Relaxed structures: K2MoOCl5

A uniaxial stress strained K2MoOCl5 along [100]. Positive strain is tensile. Indices refer to the conventional cell of the ordered crystal (I4mm). The atoms and the rest of the lattice relaxed, so that the only stress is the imposed one.

K2MoOCl5 (I4mm), -1% uniaxial strain along [100], spin-polarized, relaxed in r2SCAN (VASP):
{"group": "Imm2", "cell": {"a": 6.942, "b": 7.017, "c": 9.431}, "sites": [["Cl", "2a", 0, 0, 0.5022], ["Cl", "8e", 0.243, 0.2414, 0.7457], ["K", "2b", 0, 0.5, 0.4991], ["K", "2b", 0, 0.5, 0.9975], ["Mo", "2a", 0, 0, 0.7695], ["O", "2a", 0, 0, 0.9484]]}

K2MoOCl5 (I4mm), -1% uniaxial strain along [100], spin-polarized, relaxed in PBEsol (VASP):
{"group": "Imm2", "cell": {"a": 6.873, "b": 6.949, "c": 9.402}, "sites": [["Cl", "2a", 0, 0, 0.5027], ["Cl", "8e", 0.2436, 0.2419, 0.7453], ["K", "2b", 0, 0.5, 0.4992], ["K", "2b", 0, 0.5, 0.9977], ["Mo", "2a", 0, 0, 0.7695], ["O", "2a", 0, 0, 0.9495]]}

K2MoOCl5 (I4mm), -2% uniaxial strain along [100], spin-polarized, relaxed in r2SCAN (VASP):
{"group": "Imm2", "cell": {"a": 6.872, "b": 7.022, "c": 9.48}, "sites": [["Cl", "2a", 0, 0, 0.5032], ["Cl", "8e", 0.2447, 0.2416, 0.7456], ["K", "2b", 0, 0.5, 0.5], ["K", "2b", 0, 0.5, 0.9967], ["Mo", "2a", 0, 0, 0.7697], ["O", "2a", 0, 0, 0.9478]]}

K2MoOCl5 (I4mm), -2% uniaxial strain along [100], spin-polarized, relaxed in PBEsol (VASP):
{"group": "Imm2", "cell": {"a": 6.804, "b": 6.955, "c": 9.448}, "sites": [["Cl", "2a", 0, 0, 0.5036], ["Cl", "8e", 0.2452, 0.242, 0.7451], ["K", "2b", 0, 0.5, 0.5001], ["K", "2b", 0, 0.5, 0.9969], ["Mo", "2a", 0, 0, 0.7697], ["O", "2a", 0, 0, 0.9489]]}

K2MoOCl5 (I4mm), -3% uniaxial strain along [100], spin-polarized, relaxed in r2SCAN (VASP):
{"group": "Imm2", "cell": {"a": 6.802, "b": 7.026, "c": 9.528}, "sites": [["Cl", "2a", 0, 0, 0.5041], ["Cl", "8e", 0.2462, 0.2417, 0.7454], ["K", "2b", 0, 0.5, 0.5009], ["K", "2b", 0, 0.5, 0.9959], ["Mo", "2a", 0, 0, 0.77], ["O", "2a", 0, 0, 0.9472]]}

K2MoOCl5 (I4mm), -3% uniaxial strain along [100], spin-polarized, relaxed in PBEsol (VASP):
{"group": "Imm2", "cell": {"a": 6.734, "b": 6.961, "c": 9.495}, "sites": [["Cl", "2a", 0, 0, 0.5045], ["Cl", "8e", 0.2468, 0.2421, 0.7449], ["K", "2b", 0, 0.5, 0.501], ["K", "2b", 0, 0.5, 0.9962], ["Mo", "2a", 0, 0, 0.77], ["O", "2a", 0, 0, 0.9483]]}

K2MoOCl5 (I4mm), -3% uniaxial strain along [100], other dimensions held, spin-polarized, relaxed in r2SCAN (VASP):
{"group": "Imm2", "cell": {"a": 6.802, "b": 7.012, "c": 9.383}, "sites": [["Cl", "2a", 0, 0, 0.5015], ["Cl", "8e", 0.2463, 0.2421, 0.7454], ["K", "2b", 0, 0.5, 0.5005], ["K", "2b", 0, 0.5, 0.9958], ["Mo", "2a", 0, 0, 0.7702], ["O", "2a", 0, 0, 0.9502]]}

K2MoOCl5 (I4mm), -3% uniaxial strain along [100], other dimensions held, spin-polarized, relaxed in PBEsol (VASP):
{"group": "Imm2", "cell": {"a": 6.734, "b": 6.943, "c": 9.356}, "sites": [["Cl", "2a", 0, 0, 0.502], ["Cl", "8e", 0.2469, 0.2426, 0.7449], ["K", "2b", 0, 0.5, 0.5005], ["K", "2b", 0, 0.5, 0.9959], ["Mo", "2a", 0, 0, 0.7703], ["O", "2a", 0, 0, 0.9512]]}
